PbGeSi6 (R3m)

This crystal was modelled from SnGeSi6 (R3m; itself made from GeSi7 by substitution) by replacing Sn by Pb.

How was it computed?
The geometry is from r2SCAN (our DFT code, 500 eV cutoff) under symmetry constraints. Single-point runs followed with the hybrid HSE06 (VASP).

Computing times, on virtual CPUs of a shared AMD EPYC server
Method | k-points | One run
r2SCAN (our DFT code) | 7×7×7 | 60 s on 1 CPU
LAK (VASP) | 7×7×7 | not given
TASK (VASP) | 7×7×7 | not given
HSE06 (VASP) | 6×6×6 | not given
MN12-SX (VASP) | 4×4×4 | not given
One run is the wall time to compute the 8-atom cell from scratch, at fixed geometry with those k-points, plus any analysis of its bands, orbitals and charges, which differs between methods. HSE06 (VASP) takes its exact exchange from every second k-point along each axis.

Spin-orbit coupling is left out of the properties listed below, though the crystal holds Pb. For the thermal conductivity, force constants were fitted to randomly displaced supercells, with k-meshes of their own, for the phonons' Boltzmann equation with three-phonon, four-phonon and isotope scattering. The crystal is perfect, ordered and at its 0 K volume, and conduction and scattering by electrons are left out. With r2SCAN or PBEsol, half of about 90 measured crystals came within a fifth and nine in ten within a factor of 2, not counting the softest and most anharmonic, for which no value is given. Where a gap was too narrow for Born charges, long-range dipole forces are left out, which in tests changed a value by up to about 10%. A random alloy can conduct several times less than an ordered one, and tens of times less if its masses differ widely. A learned potential lacks long-range dipole forces, and is typically 10 to 25% from DFT.

What does the calculation predict?
Method | Band gap (eV) | Formation energy (eV/atom) | Volume per atom (Å³) | Mean lattice thermal conductivity at 300 K (W/(m K))
r2SCAN | 0.07 | 0.162 | 22.44 | 30.0
HSE06 | 0.26 | n/a | n/a | n/a

The r2SCAN gap is so narrow that the bands may be crossed or inverted. PBEsol in our DFT code disagrees on the mean lattice thermal conductivity at 300 K, giving 21.5 W/(m K). The tight-binding model GFN1-xTB has no result, as it failed a test of convergence.

What is known of its stability?
At 0 K, r2SCAN finds no imaginary vibration at the zone centre. In r2SCAN it is unstable against its elements.

Where are the atoms?
The crystal is trigonal (R3m). Its primitive cell in POSCAR format:
PbGeSi6
1.0
3.993 2.3053 3.2502
-3.993 2.3053 3.2502
0 -4.6107 3.2502
Si Ge Pb
6 1 1
Direct
0.9846 0.5145 0.5145
0.5145 0.5145 0.9846
0.5145 0.9846 0.5145
0.7476 0.2522 0.7476
0.7476 0.7476 0.2522
0.2522 0.7476 0.7476
0.9856 0.9856 0.9856
0.2535 0.2535 0.2535